Relaxed structures: BaO2

In BaO2, one O atom in 32 was replaced by Be or Al. All runs used one cell of 48 atoms, in which the atoms and the lattice relaxed.

Be substituting for O in BaO2 (I4/mmm), 1 in 32, relaxed in r2SCAN:
{"group": "I4mm", "cell": {"a": 10.861, "c": 13.804}, "sites": [["Ba", "2a", 0, 0, 0.0114], ["Ba", "2a", 0, 0, 0.5019], ["Ba", "4b", 0, 0.5, 0.4993], ["Ba", "8c", 0.248, 0.248, 0.9983], ["Ba", "8d", 0, 0.2471, 0.2516], ["Ba", "8d", 0, 0.2638, 0.7447], ["Be", "2a", 0, 0, 0.7942], ["O", "2a", 0, 0, 0.2004], ["O", "2a", 0, 0, 0.3081], ["O", "2a", 0, 0, 0.6931], ["O", "4b", 0, 0.5, 0.1961], ["O", "4b", 0, 0.5, 0.3034], ["O", "8c", 0.2481, 0.2481, 0.1954], ["O", "8c", 0.25, 0.25, 0.3028], ["O", "8d", 0, 0.2502, 0.9495], ["O", "8d", 0, 0.2515, 0.5532], ["O", "8d", 0, 0.2518, 0.446], ["O", "8d", 0, 0.2561, 0.057]]}

Be substituting for O in BaO2 (I4/mmm), 1 in 32, relaxed in PBEsol:
{"group": "I4mm", "cell": {"a": 10.753, "c": 13.607}, "sites": [["Ba", "2a", 0, 0, 0.013], ["Ba", "2a", 0, 0, 0.5018], ["Ba", "4b", 0, 0.5, 0.4989], ["Ba", "8c", 0.2476, 0.2476, 0.9978], ["Ba", "8d", 0, 0.247, 0.2518], ["Ba", "8d", 0, 0.2635, 0.744], ["Be", "2a", 0, 0, 0.7978], ["O", "2a", 0, 0, 0.2006], ["O", "2a", 0, 0, 0.3095], ["O", "2a", 0, 0, 0.6946], ["O", "4b", 0, 0.5, 0.1957], ["O", "4b", 0, 0.5, 0.3037], ["O", "8c", 0.2467, 0.2467, 0.1949], ["O", "8c", 0.249, 0.249, 0.8028], ["O", "8d", 0, 0.2443, 0.9491], ["O", "8d", 0, 0.2504, 0.5535], ["O", "8d", 0, 0.2526, 0.4456], ["O", "8d", 0, 0.26, 0.057]]}

Be substituting for O in BaO2 (I4/mmm), 1 in 32, relaxed in r2SCAN+rVV10:
{"group": "I4mm", "cell": {"a": 10.805, "c": 13.713}, "sites": [["Ba", "2a", 0, 0, 0.0118], ["Ba", "2a", 0, 0, 0.5017], ["Ba", "4b", 0, 0.5, 0.4993], ["Ba", "8c", 0.2482, 0.2482, 0.9984], ["Ba", "8d", 0, 0.2473, 0.2516], ["Ba", "8d", 0, 0.2634, 0.7452], ["Be", "2a", 0, 0, 0.7949], ["O", "2a", 0, 0, 0.2004], ["O", "2a", 0, 0, 0.3087], ["O", "2a", 0, 0, 0.6931], ["O", "4b", 0, 0.5, 0.1959], ["O", "4b", 0, 0.5, 0.3038], ["O", "8c", 0.248, 0.248, 0.1951], ["O", "8c", 0.2498, 0.2498, 0.803], ["O", "8d", 0, 0.2498, 0.9487], ["O", "8d", 0, 0.2514, 0.5535], ["O", "8d", 0, 0.2517, 0.4456], ["O", "8d", 0, 0.256, 0.0569]]}

Al substituting for O in BaO2 (I4/mmm), 1 in 32, spin-polarized, relaxed in r2SCAN:
{"group": "I4mm", "cell": {"a": 10.842, "c": 14.084}, "sites": [["Al", "2a", 0, 0, 0.8183], ["Ba", "2a", 0, 0, 0.0311], ["Ba", "2a", 0, 0, 0.5026], ["Ba", "4b", 0, 0.5, 0.4964], ["Ba", "8c", 0.2452, 0.2452, 0.9949], ["Ba", "8d", 0, 0.2488, 0.2542], ["Ba", "8d", 0, 0.2649, 0.7329], ["O", "2a", 0, 0, 0.2081], ["O", "2a", 0, 0, 0.3126], ["O", "2a", 0, 0, 0.6951], ["O", "4b", 0, 0.5, 0.1957], ["O", "4b", 0, 0.5, 0.3012], ["O", "8c", 0.2458, 0.2458, 0.1942], ["O", "8c", 0.2475, 0.2475, 0.7995], ["O", "8d", 0, 0.2413, 0.9559], ["O", "8d", 0, 0.2522, 0.4443], ["O", "8d", 0, 0.2522, 0.5492], ["O", "8d", 0, 0.2619, 0.0614]]}

Al substituting for O in BaO2 (I4/mmm), 1 in 32, spin-polarized, relaxed in PBEsol:
{"group": "I4mm", "cell": {"a": 10.716, "c": 13.883}, "sites": [["Al", "2a", 0, 0, 0.8261], ["Ba", "2a", 0, 0, 0.0363], ["Ba", "2a", 0, 0, 0.5029], ["Ba", "4b", 0, 0.5, 0.4951], ["Ba", "8c", 0.2447, 0.2447, 0.9943], ["Ba", "8d", 0, 0.2492, 0.255], ["Ba", "8d", 0, 0.2645, 0.7321], ["O", "2a", 0, 0, 0.2109], ["O", "2a", 0, 0, 0.3158], ["O", "2a", 0, 0, 0.7008], ["O", "4b", 0, 0.5, 0.1952], ["O", "4b", 0, 0.5, 0.3015], ["O", "8c", 0.2437, 0.2437, 0.1937], ["O", "8c", 0.2438, 0.2438, 0.7991], ["O", "8d", 0, 0.2319, 0.9535], ["O", "8d", 0, 0.2518, 0.5497], ["O", "8d", 0, 0.2519, 0.444], ["O", "8d", 0, 0.2646, 0.0595]]}

Al substituting for O in BaO2 (I4/mmm), 1 in 32, spin-polarized, relaxed in r2SCAN+rVV10:
{"group": "I4mm", "cell": {"a": 10.792, "c": 13.951}, "sites": [["Al", "2a", 0, 0, 0.8186], ["Ba", "2a", 0, 0, 0.0311], ["Ba", "2a", 0, 0, 0.5028], ["Ba", "4b", 0, 0.5, 0.4965], ["Ba", "8c", 0.2458, 0.2458, 0.9953], ["Ba", "8d", 0, 0.2488, 0.2539], ["Ba", "8d", 0, 0.265, 0.7346], ["O", "2a", 0, 0, 0.2081], ["O", "2a", 0, 0, 0.3133], ["O", "2a", 0, 0, 0.6947], ["O", "4b", 0, 0.5, 0.1952], ["O", "4b", 0, 0.5, 0.3015], ["O", "8c", 0.2464, 0.2464, 0.1939], ["O", "8c", 0.2477, 0.2477, 0.8001], ["O", "8d", 0, 0.2418, 0.954], ["O", "8d", 0, 0.252, 0.444], ["O", "8d", 0, 0.2524, 0.5498], ["O", "8d", 0, 0.2606, 0.0606]]}
